Relaxed structures: Rb2O

In Rb2O, every Rb atom was replaced by Na, K or Cs. Each began in the structure of Rb2O, and the atoms and the lattice relaxed within its symmetry.

Na2O (Fm-3m), relaxed in r2SCAN (VASP):
{"group": "Fm-3m", "cell": {"a": 5.483}, "sites": [["Na", "8c", 0.25, 0.25, 0.25], ["O", "4a", 0, 0, 0]]}

Cs2O (Fm-3m), unstable to distortion according to a learned potential, relaxed in r2SCAN (VASP):
{"group": "Fm-3m", "cell": {"a": 7.208}, "sites": [["Cs", "8c", 0.25, 0.25, 0.25], ["O", "4a", 0, 0, 0]]}

Cs2O (Fm-3m), held on the lattice of Rb2O, relaxed in r2SCAN (VASP):
{"group": "Fm-3m", "cell": {"a": 6.759}, "sites": [["Cs", "8c", 0.25, 0.25, 0.25], ["O", "4a", 0, 0, 0]]}

Cs2O (Fm-3m), held on the lattice of Rb2O, relaxed in PBEsol (VASP):
{"group": "Fm-3m", "cell": {"a": 6.701}, "sites": [["Cs", "8c", 0.25, 0.25, 0.25], ["O", "4a", 0, 0, 0]]}
